Relaxed structures: BaIn2Al2

In BaIn2Al2, every Ba atom was replaced by Ca, Sr or Eu. Each began in the structure of BaIn2Al2, and the atoms and the lattice relaxed within its symmetry.

CaIn2Al2 (Imm2), held on the lattice of BaIn2Al2, relaxed in PBEsol (VASP):
{"group": "Imm2", "cell": {"a": 4.735, "b": 4.745, "c": 11.57}, "sites": [["Al", "2a", 0, 0, 0.3804], ["Al", "2b", 0, 0.5, 0.2557], ["Ca", "2a", 0, 0, 0.9976], ["In", "2a", 0, 0, 0.6102], ["In", "2b", 0, 0.5, 0.7562]]}
